Relaxed structures: TaW4S8Se2

Sheets with different numbers of layers were taken from layered TaW4S8Se2, stacked as in the bulk. Each sheet stands free in vacuum, and its atoms and in-plane lattice relaxed.

TaW4S8Se2 (Cm), relaxed in rVV10:
{"group": "Cm", "cell": {"a": 12.632, "b": 3.281, "c": 14.606, "beta": 106.11}, "sites": [["S", "2a", 0.0169, 0, 0.2896], ["S", "2a", 0.1161, 0.5, 0.4851], ["S", "2a", 0.1487, 0.5, 0.0494], ["S", "2a", 0.2131, 0, 0.6803], ["S", "2a", 0.2531, 0, 0.2535], ["S", "2a", 0.3502, 0.5, 0.4501], ["S", "2a", 0.4162, 0, 0.0847], ["S", "2a", 0.4474, 0, 0.6453], ["Se", "2a", 0.0562, 0, 0.8451], ["Se", "2a", 0.3054, 0.5, 0.8845], ["Ta", "2a", 0.1013, 0.5, 0.2042], ["W", "2a", 0.2009, 0, 0.4029], ["W", "2a", 0.2982, 0.5, 0.5984], ["W", "2a", 0.3953, 0, 0.794], ["W", "2a", 0.5, 0.5, 0.0017]]}

TaW4S8Se2 (Cm), relaxed in r2SCAN+D3(BJ)-ATM:
{"group": "Cm", "cell": {"a": 12.662, "b": 3.238, "c": 14.464, "beta": 106.68}, "sites": [["S", "2a", 0.0546, 0.5, 0.354], ["S", "2a", 0.0818, 0.5, 0.9161], ["S", "2a", 0.1519, 0, 0.5493], ["S", "2a", 0.2489, 0.5, 0.7459], ["S", "2a", 0.2847, 0.5, 0.3198], ["S", "2a", 0.3537, 0, 0.9506], ["S", "2a", 0.3817, 0, 0.5151], ["S", "2a", 0.4809, 0.5, 0.7108], ["Se", "2a", 0.1923, 0, 0.1164], ["Se", "2a", 0.4462, 0.5, 0.1545], ["Ta", "2a", 0.3987, 0, 0.7959], ["W", "2a", 0.0004, 0, 0.9989], ["W", "2a", 0.1045, 0.5, 0.2057], ["W", "2a", 0.2017, 0, 0.4014], ["W", "2a", 0.2991, 0.5, 0.5969]]}

A sheet of TaW4S8Se2 (Cm), 1 layer, relaxed in r2SCAN+D3(BJ):
15
Lattice="14.1061 -0.0002 0 -0.3709 3.2136 0 0 0 16.3743" pbc="T T F"
Se 11.84 2.995 6.506
S 3.783 0.437 6.622
S 9.233 1.066 6.63
S 0.73 1.712 6.647
S 6.333 2.359 6.633
W 0.001 0 8.18
W 5.616 0.648 8.18
W 11.058 1.276 8.18
Ta 2.654 1.935 8.18
W 8.152 2.569 8.18
S 3.783 0.437 9.737
S 9.233 1.066 9.73
S 0.73 1.712 9.713
S 6.333 2.359 9.727
Se 11.84 2.995 9.854

A sheet of TaW4S8Se2 (Cm), 1 layer, relaxed in rVV10:
15
Lattice="14.2885 -0.0003 0 -0.3757 3.2555 0 0 0 16.3743" pbc="T T F"
Se 11.995 3.034 6.473
S 3.83 0.442 6.6
S 9.352 1.079 6.607
S 0.741 1.735 6.623
S 6.413 2.39 6.61
W 0.005 0.001 8.18
W 5.687 0.656 8.18
W 11.2 1.293 8.18
Ta 2.687 1.959 8.18
W 8.256 2.602 8.18
S 0.741 1.735 9.737
S 3.83 0.442 9.759
S 9.352 1.079 9.753
S 6.414 2.39 9.75
Se 11.995 3.034 9.887

A sheet of TaW4S8Se2 (Cm), 1 layer, relaxed in r2SCAN+D3(BJ)-ATM:
15
Lattice="14.1109 -0.0001 0 -0.371 3.2146 0 0 0 16.3743" pbc="T T F"
Se 11.844 2.996 6.507
S 3.785 0.437 6.623
S 9.236 1.066 6.631
S 0.73 1.713 6.648
S 6.335 2.36 6.634
W 0.001 0 8.18
W 5.618 0.648 8.18
W 11.062 1.277 8.18
Ta 2.655 1.935 8.18
W 8.154 2.57 8.18
S 3.785 0.437 9.737
S 9.236 1.066 9.729
S 0.73 1.713 9.712
S 6.335 2.36 9.726
Se 11.844 2.996 9.853

A sheet of TaW4S8Se2 (Cm), 2 layers, relaxed in r2SCAN+D3(BJ):
30
Lattice="14.1038 -0.0007 0 -0.371 3.2142 0 0 0 22.6097" pbc="T T F"
Se 11.841 2.995 6.515
S 9.22 1.064 6.648
S 3.78 0.436 6.652
S 0.737 1.713 6.662
S 6.32 2.358 6.665
W 0.007 0.001 8.194
W 5.608 0.647 8.215
W 11.052 1.276 8.186
Ta 2.648 1.934 8.21
W 8.144 2.568 8.204
S 9.233 1.066 9.741
S 0.726 1.712 9.733
S 3.774 0.436 9.768
S 6.327 2.359 9.754
Se 11.841 2.995 9.846
S 5.539 0.639 12.835
Se 11.04 1.274 12.757
S 2.61 1.93 12.824
S 8.074 2.56 12.854
S 13.667 3.206 12.867
Ta 1.859 0.215 14.384
W 7.353 0.849 14.39
W 12.944 1.494 14.403
W 4.446 2.142 14.374
W 9.888 2.77 14.417
S 5.526 0.638 15.925
S 2.619 1.931 15.941
S 8.052 2.558 15.949
S 13.679 3.207 15.933
Se 11.049 1.275 16.088

A sheet of TaW4S8Se2 (Cm), 2 layers, relaxed in rVV10:
30
Lattice="14.2983 -0.0006 0 -0.376 3.2582 0 0 0 22.6097" pbc="T T F"
Se 12.009 3.037 6.458
S 3.832 0.442 6.611
S 9.345 1.078 6.604
S 0.753 1.738 6.617
S 6.405 2.39 6.624
W 0.014 0.002 8.171
W 5.684 0.656 8.198
W 11.205 1.293 8.162
Ta 2.686 1.961 8.191
W 8.255 2.604 8.184
S 9.361 1.08 9.744
S 0.74 1.736 9.737
S 3.824 0.441 9.774
S 6.414 2.391 9.761
Se 12.009 3.037 9.855
Se 11.192 1.292 12.749
S 5.614 0.648 12.828
S 2.641 1.956 12.817
S 8.184 2.595 12.851
S 13.857 3.25 12.863
Ta 1.884 0.217 14.402
W 7.45 0.86 14.409
W 13.127 1.515 14.425
W 4.503 2.171 14.39
W 10.021 2.807 14.441
S 5.598 0.646 15.966
S 2.653 1.957 15.983
S 8.158 2.592 15.993
S 13.871 3.252 15.978
Se 11.203 1.293 16.144

A sheet of TaW4S8Se2 (Cm), 2 layers, relaxed in r2SCAN+D3(BJ)-ATM:
30
Lattice="14.1153 -0.0004 0 -0.3712 3.2162 0 0 0 22.6097" pbc="T T F"
Se 11.849 2.997 6.491
S 3.782 0.436 6.626
S 9.226 1.065 6.625
S 0.736 1.714 6.638
S 6.324 2.359 6.64
W 0.005 0.001 8.169
W 5.611 0.648 8.189
W 11.06 1.276 8.162
Ta 2.649 1.935 8.184
W 8.149 2.57 8.179
S 3.776 0.436 9.743
S 9.238 1.066 9.717
S 0.726 1.713 9.707
S 6.331 2.36 9.728
Se 11.85 2.997 9.823
Se 11.051 1.275 12.779
S 2.614 1.931 12.849
S 5.545 0.64 12.862
S 8.081 2.562 12.879
S 13.68 3.208 12.892
Ta 1.862 0.215 14.409
W 7.359 0.849 14.415
W 12.956 1.495 14.427
W 4.451 2.143 14.401
W 9.897 2.772 14.44
S 5.532 0.638 15.951
S 2.623 1.932 15.967
S 8.061 2.56 15.973
S 13.691 3.21 15.957
Se 11.059 1.276 16.11
